Relaxed structures: LaAuO2

Biaxial strain was applied to LaAuO2 in the (010) plane. Positive strain is tensile. Indices refer to the conventional cell of the ordered crystal (Pnnm). The atoms and the rest of the lattice relaxed, so that the only stress is the imposed one.

LaAuO2 (Pnnm), unstable to distortion according to a learned potential, relaxed in AM05 (VASP):
{"group": "Pnnm", "cell": {"a": 5.467, "b": 6.407, "c": 3.812}, "sites": [["Au", "2c", 0, 0.5, 0], ["La", "2a", 0, 0, 0], ["O", "4g", 0.1977, 0.8264, 0.5]]}

LaAuO2 (Pnnm), unstable to distortion according to a learned potential, relaxed in optB88-vdW (SIESTA):
{"group": "Pnnm", "cell": {"a": 5.528, "b": 6.468, "c": 3.849}, "sites": [["Au", "2c", 0, 0.5, 0], ["La", "2a", 0, 0, 0], ["O", "4g", 0.1949, 0.8203, 0.5]]}

LaAuO2 (Pnnm), +0.5% biaxial strain in the (010) plane, relaxed in HSE06 (VASP):
{"group": "Pnnm", "cell": {"a": 5.601, "b": 6.43, "c": 3.828}, "sites": [["Au", "2c", 0, 0.5, 0], ["La", "2a", 0, 0, 0], ["O", "4g", 0.1991, 0.8325, 0.5]]}

LaAuO2 (Pnnm), +0.5% biaxial strain in the (010) plane, relaxed in PBEsol (Quantum ESPRESSO):
{"group": "Pnnm", "cell": {"a": 5.463, "b": 6.37, "c": 3.833}, "sites": [["Au", "2c", 0, 0.5, 0], ["La", "2a", 0, 0, 0], ["O", "4g", 0.1967, 0.8238, 0.5]]}

LaAuO2 (Pnnm), +0.5% biaxial strain in the (010) plane, relaxed in r2SCAN (VASP):
{"group": "Pnnm", "cell": {"a": 5.534, "b": 6.434, "c": 3.851}, "sites": [["Au", "2c", 0, 0.5, 0], ["La", "2a", 0, 0, 0], ["O", "4g", 0.1976, 0.8274, 0.5]]}

LaAuO2 (Pnnm), +0.5% biaxial strain in the (010) plane, relaxed in optB88-vdW (SIESTA):
{"group": "Pnnm", "cell": {"a": 5.555, "b": 6.447, "c": 3.868}, "sites": [["Au", "2c", 0, 0.5, 0], ["La", "2a", 0, 0, 0], ["O", "4g", 0.195, 0.8213, 0.5]]}

LaAuO2 (Pnnm), +1% biaxial strain in the (010) plane, relaxed in HSE06 (VASP):
{"group": "Pnnm", "cell": {"a": 5.629, "b": 6.407, "c": 3.847}, "sites": [["Au", "2c", 0, 0.5, 0], ["La", "2a", 0, 0, 0], ["O", "4g", 0.1991, 0.8337, 0.5]]}

LaAuO2 (Pnnm), +1% biaxial strain in the (010) plane, relaxed in PBEsol (Quantum ESPRESSO):
{"group": "Pnnm", "cell": {"a": 5.49, "b": 6.347, "c": 3.852}, "sites": [["Au", "2c", 0, 0.5, 0], ["La", "2a", 0, 0, 0], ["O", "4g", 0.1968, 0.8249, 0.5]]}

LaAuO2 (Pnnm), +1% biaxial strain in the (010) plane, relaxed in r2SCAN (VASP):
{"group": "Pnnm", "cell": {"a": 5.561, "b": 6.411, "c": 3.871}, "sites": [["Au", "2c", 0, 0.5, 0], ["La", "2a", 0, 0, 0], ["O", "4g", 0.1977, 0.8285, 0.5]]}

LaAuO2 (Pnnm), +1% biaxial strain in the (010) plane, relaxed in optB88-vdW (SIESTA):
{"group": "Pnnm", "cell": {"a": 5.582, "b": 6.421, "c": 3.887}, "sites": [["Au", "2c", 0, 0.5, 0], ["La", "2a", 0, 0, 0], ["O", "4g", 0.195, 0.8223, 0.5]]}

LaAuO2 (Pnnm), +1.5% biaxial strain in the (010) plane, relaxed in HSE06 (VASP):
{"group": "Pnnm", "cell": {"a": 5.657, "b": 6.387, "c": 3.866}, "sites": [["Au", "2c", 0, 0.5, 0], ["La", "2a", 0, 0, 0], ["O", "4g", 0.1992, 0.8351, 0.5]]}

LaAuO2 (Pnnm), +1.5% biaxial strain in the (010) plane, relaxed in PBEsol (Quantum ESPRESSO):
{"group": "Pnnm", "cell": {"a": 5.517, "b": 6.324, "c": 3.871}, "sites": [["Au", "2c", 0, 0.5, 0], ["La", "2a", 0, 0, 0], ["O", "4g", 0.1969, 0.8259, 0.5]]}

LaAuO2 (Pnnm), +1.5% biaxial strain in the (010) plane, relaxed in r2SCAN (VASP):
{"group": "Pnnm", "cell": {"a": 5.589, "b": 6.388, "c": 3.89}, "sites": [["Au", "2c", 0, 0.5, 0], ["La", "2a", 0, 0, 0], ["O", "4g", 0.1978, 0.8296, 0.5]]}

LaAuO2 (Pnnm), +1.5% biaxial strain in the (010) plane, relaxed in AM05 (VASP):
{"group": "Pnnm", "cell": {"a": 5.549, "b": 6.339, "c": 3.869}, "sites": [["Au", "2c", 0, 0.5, 0], ["La", "2a", 0, 0, 0], ["O", "4g", 0.1979, 0.8298, 0.5]]}

LaAuO2 (Pnnm), +1.5% biaxial strain in the (010) plane, relaxed in optB88-vdW (SIESTA):
{"group": "Pnnm", "cell": {"a": 5.61, "b": 6.399, "c": 3.906}, "sites": [["Au", "2c", 0, 0.5, 0], ["La", "2a", 0, 0, 0], ["O", "4g", 0.1952, 0.8234, 0.5]]}

LaAuO2 (Pnnm), +1.5% biaxial strain in the (010) plane, other dimensions held, relaxed in HSE06 (VASP):
{"group": "Pnnm", "cell": {"a": 5.657, "b": 6.45, "c": 3.866}, "sites": [["Au", "2c", 0, 0.5, 0], ["La", "2a", 0, 0, 0], ["O", "4g", 0.1989, 0.8369, 0.5]]}

LaAuO2 (Pnnm), +1.5% biaxial strain in the (010) plane, other dimensions held, relaxed in PBEsol (Quantum ESPRESSO):
{"group": "Pnnm", "cell": {"a": 5.517, "b": 6.394, "c": 3.871}, "sites": [["Au", "2c", 0, 0.5, 0], ["La", "2a", 0, 0, 0], ["O", "4g", 0.197, 0.8275, 0.5]]}

LaAuO2 (Pnnm), +1.5% biaxial strain in the (010) plane, other dimensions held, relaxed in r2SCAN (VASP):
{"group": "Pnnm", "cell": {"a": 5.589, "b": 6.458, "c": 3.89}, "sites": [["Au", "2c", 0, 0.5, 0], ["La", "2a", 0, 0, 0], ["O", "4g", 0.1978, 0.8312, 0.5]]}

LaAuO2 (Pnnm), +1.5% biaxial strain in the (010) plane, other dimensions held, relaxed in optB88-vdW (SIESTA):
{"group": "Pnnm", "cell": {"a": 5.61, "b": 6.469, "c": 3.906}, "sites": [["Au", "2c", 0, 0.5, 0], ["La", "2a", 0, 0, 0], ["O", "4g", 0.1953, 0.8249, 0.5]]}
